Relaxed structures: MgZn3S4

In MgZn3S4, one S atom in 16 was replaced by Cl, As or Bi. All runs used one cell of 32 atoms, in which the atoms and the lattice relaxed.

MgZn3S4 (P-43m), relaxed in r2SCAN (our DFT code):
{"group": "P-43m", "cell": {"a": 5.458}, "sites": [["Mg", "1a", 0, 0, 0], ["S", "4e", 0.2563, 0.2563, 0.7437], ["Zn", "3c", 0, 0.5, 0.5]]}

MgZn3S4 (P-43m), relaxed in LDA+U (our DFT code):
{"group": "P-43m", "cell": {"a": 5.382}, "sites": [["Mg", "1a", 0, 0, 0], ["S", "4e", 0.2568, 0.2568, 0.7432], ["Zn", "3c", 0, 0.5, 0.5]]}

Cl substituting for S in MgZn3S4 (P-43m), 1 in 16, relaxed in r2SCAN (our DFT code):
{"group": "R3m", "cell": {"a": 15.57, "c": 9.513}, "sites": [["Cl", "3a", 0, 0, 0.7468], ["Mg", "3a", 0, 0, 0.0054], ["Mg", "9b", 0.0005, 0.5002, 0.9985], ["S", "9b", 0.0809, 0.1618, 0.4181], ["S", "9b", 0.1669, 0.3338, 0.0768], ["S", "9b", 0.1707, 0.0854, 0.0846], ["S", "18c", 0.0029, 0.253, 0.7542], ["Zn", "9b", 0.0934, 0.1869, 0.6587], ["Zn", "9b", 0.1673, 0.0836, 0.3327], ["Zn", "18c", 0.001, 0.2501, 0.0024]]}

Cl substituting for S in MgZn3S4 (P-43m), 1 in 16, relaxed in PBEsol (VASP):
{"group": "R3m", "cell": {"a": 15.489, "c": 9.463}, "sites": [["Cl", "3a", 0, 0, 0.7446], ["Mg", "3a", 0, 0, 0.0048], ["Mg", "9b", 0.0008, 0.5004, 0.9984], ["S", "9b", 0.0805, 0.1611, 0.4184], ["S", "9b", 0.1668, 0.3337, 0.0759], ["S", "9b", 0.1712, 0.0856, 0.0849], ["S", "18c", 0.0031, 0.2531, 0.7546], ["Zn", "9b", 0.093, 0.186, 0.6592], ["Zn", "9b", 0.1673, 0.0836, 0.3328], ["Zn", "18c", 0.0008, 0.2501, 0.0024]]}

Cl substituting for S in MgZn3S4 (P-43m), 1 in 16, relaxed in LDA+U (our DFT code):
{"group": "R3m", "cell": {"a": 15.342, "c": 9.365}, "sites": [["Cl", "3a", 0, 0, 0.7433], ["Mg", "3a", 0, 0, 0.0047], ["Mg", "9b", 0.0008, 0.5004, 0.9986], ["S", "9b", 0.0806, 0.1611, 0.4183], ["S", "9b", 0.1669, 0.3338, 0.0761], ["S", "9b", 0.1712, 0.0856, 0.0844], ["S", "18c", 0.0032, 0.253, 0.7544], ["Zn", "9b", 0.0916, 0.1833, 0.6606], ["Zn", "9b", 0.1672, 0.0836, 0.3326], ["Zn", "18c", 0.0009, 0.2503, 0.0023]]}

As substituting for S in MgZn3S4 (P-43m), 1 in 16, spin-polarized, relaxed in r2SCAN (our DFT code):
{"group": "R3m", "cell": {"a": 15.564, "c": 9.413}, "sites": [["As", "3a", 0, 0, 0.7282], ["Mg", "3a", 0, 0, 0.014], ["Mg", "9b", 0.1673, 0.3346, 0.3348], ["S", "9b", 0.0816, 0.1632, 0.4168], ["S", "9b", 0.167, 0.3341, 0.0772], ["S", "9b", 0.1717, 0.0858, 0.0837], ["S", "18c", 0.0047, 0.2554, 0.7515], ["Zn", "9b", 0.0866, 0.1732, 0.6699], ["Zn", "9b", 0.1665, 0.0833, 0.3343], ["Zn", "18c", 0.002, 0.2509, 0.9998]]}

As substituting for S in MgZn3S4 (P-43m), 1 in 16, spin-polarized, relaxed in PBEsol (VASP):
{"group": "R3m", "cell": {"a": 15.494, "c": 9.358}, "sites": [["As", "3a", 0, 0, 0.7291], ["Mg", "3a", 0, 0, 0.0128], ["Mg", "9b", 0.1674, 0.3347, 0.3352], ["S", "9b", 0.0813, 0.1626, 0.417], ["S", "9b", 0.167, 0.334, 0.0765], ["S", "9b", 0.1724, 0.0862, 0.0839], ["S", "18c", 0.0053, 0.2557, 0.7515], ["Zn", "9b", 0.0864, 0.1729, 0.6702], ["Zn", "9b", 0.1666, 0.0833, 0.3342], ["Zn", "18c", 0.002, 0.2507, 0.9998]]}

As substituting for S in MgZn3S4 (P-43m), 1 in 16, spin-polarized, relaxed in LDA+U (our DFT code):
{"group": "R3m", "cell": {"a": 15.352, "c": 9.268}, "sites": [["As", "3a", 0, 0, 0.7292], ["Mg", "3a", 0, 0, 0.0116], ["Mg", "9b", 0.1674, 0.3349, 0.3354], ["S", "9b", 0.0814, 0.1627, 0.4168], ["S", "9b", 0.1671, 0.3341, 0.0768], ["S", "9b", 0.1722, 0.0861, 0.0837], ["S", "18c", 0.0053, 0.2557, 0.7515], ["Zn", "9b", 0.0865, 0.1731, 0.6701], ["Zn", "9b", 0.1665, 0.0833, 0.3342], ["Zn", "18c", 0.0021, 0.2507, 0.9999]]}

Bi substituting for S in MgZn3S4 (P-43m), 1 in 16, spin-polarized, relaxed in r2SCAN (our DFT code):
{"group": "R3m", "cell": {"a": 15.69, "c": 9.45}, "sites": [["Bi", "3a", 0, 0, 0.7335], ["Mg", "3a", 0, 0, 0.0394], ["Mg", "9b", 0.1678, 0.3357, 0.3335], ["S", "9b", 0.0823, 0.1646, 0.4128], ["S", "9b", 0.167, 0.334, 0.0769], ["S", "9b", 0.1737, 0.0869, 0.0853], ["S", "18c", 0.0047, 0.2586, 0.751], ["Zn", "9b", 0.0928, 0.1857, 0.665], ["Zn", "9b", 0.1678, 0.0839, 0.3355], ["Zn", "18c", 0.0038, 0.251, 0.999]]}

Bi substituting for S in MgZn3S4 (P-43m), 1 in 16, spin-polarized, relaxed in PBEsol (VASP):
{"group": "R3m", "cell": {"a": 15.619, "c": 9.389}, "sites": [["Bi", "3a", 0, 0, 0.7345], ["Mg", "3a", 0, 0, 0.0405], ["Mg", "9b", 0.168, 0.3359, 0.3341], ["S", "9b", 0.082, 0.1639, 0.4129], ["S", "9b", 0.1671, 0.3342, 0.0764], ["S", "9b", 0.1746, 0.0873, 0.085], ["S", "18c", 0.0053, 0.259, 0.7509], ["Zn", "9b", 0.0928, 0.1857, 0.665], ["Zn", "9b", 0.1677, 0.0838, 0.3352], ["Zn", "18c", 0.0041, 0.251, 0.999]]}

Bi substituting for S in MgZn3S4 (P-43m), 1 in 16, spin-polarized, relaxed in LDA+U (our DFT code):
{"group": "R3m", "cell": {"a": 15.475, "c": 9.3}, "sites": [["Bi", "3a", 0, 0, 0.7357], ["Mg", "3a", 0, 0, 0.0403], ["Mg", "9b", 0.168, 0.3359, 0.3344], ["S", "9b", 0.082, 0.1639, 0.4127], ["S", "9b", 0.167, 0.3341, 0.0767], ["S", "9b", 0.1746, 0.0873, 0.085], ["S", "18c", 0.0053, 0.2589, 0.7508], ["Zn", "9b", 0.0926, 0.1853, 0.6646], ["Zn", "9b", 0.1678, 0.0839, 0.3353], ["Zn", "18c", 0.004, 0.2509, 0.9989]]}
